Relaxed structures: TiMoSe4

A uniaxial stress strained TiMoSe4 along [0001]. Positive strain is tensile. The atoms and the rest of the lattice relaxed, so that the only stress is the imposed one.

TiMoSe4 (P-6m2), -1.5% uniaxial strain along [0001], relaxed in PBE+D3(BJ):
{"group": "P-6m2", "cell": {"a": 3.359, "c": 12.314}, "sites": [["Mo", "1c", "1/3", "2/3", 0], ["Se", "2h", "1/3", "2/3", 0.3675], ["Se", "2i", "2/3", "1/3", 0.1332], ["Ti", "1f", "2/3", "1/3", 0.5]]}

TiMoSe4 (P-6m2), -0.75% uniaxial strain along [0001], relaxed in PBE+D3(BJ):
{"group": "P-6m2", "cell": {"a": 3.357, "c": 12.408}, "sites": [["Mo", "1c", "1/3", "2/3", 0], ["Se", "2h", "1/3", "2/3", 0.3683], ["Se", "2i", "2/3", "1/3", 0.1324], ["Ti", "1f", "2/3", "1/3", 0.5]]}

TiMoSe4 (P-6m2), +0.75% uniaxial strain along [0001], relaxed in PBE+D3(BJ):
{"group": "P-6m2", "cell": {"a": 3.353, "c": 12.596}, "sites": [["Mo", "1c", "1/3", "2/3", 0], ["Se", "2h", "1/3", "2/3", 0.3698], ["Se", "2i", "2/3", "1/3", 0.1307], ["Ti", "1f", "2/3", "1/3", 0.5]]}

TiMoSe4 (P-6m2), +1.5% uniaxial strain along [0001], relaxed in PBE+D3(BJ):
{"group": "P-6m2", "cell": {"a": 3.352, "c": 12.689}, "sites": [["Mo", "1c", "1/3", "2/3", 0], ["Se", "2h", "1/3", "2/3", 0.3705], ["Se", "2i", "2/3", "1/3", 0.1299], ["Ti", "1f", "2/3", "1/3", 0.5]]}

TiMoSe4 (P-6m2), +1.5% uniaxial strain along [0001], other dimensions held, relaxed in PBE+D3(BJ):
{"group": "P-6m2", "cell": {"a": 3.355, "c": 12.689}, "sites": [["Mo", "1c", "1/3", "2/3", 0], ["Se", "2h", "1/3", "2/3", 0.3706], ["Se", "2i", "2/3", "1/3", 0.1298], ["Ti", "1f", "2/3", "1/3", 0.5]]}
